Relaxed structures: CoNiSi2

Films of CoNiSi2 with (010) faces were cut to different thicknesses. Each has the bulk's composition, and bare surfaces. Indices refer to the conventional cell of the ordered crystal (Pmc21). The in-plane lattice was held at the bulk's, and all atoms relaxed.

The (010) surface of CoNiSi2 (Pmc21), 5.8 Å film, relaxed in PBE (VASP):
8
Lattice="5.2338 0 0 0 3.1412 0 0 0 18.1652" pbc="T T F"
Co 2.742 0 6.661
Si 4.212 1.571 7.204
Si 0.951 0 7.941
Ni 2.563 1.571 8.812
Ni 5.18 1.571 9.353
Si 3.568 0 10.224
Si 1.595 1.571 10.961
Co 0.125 0 11.504
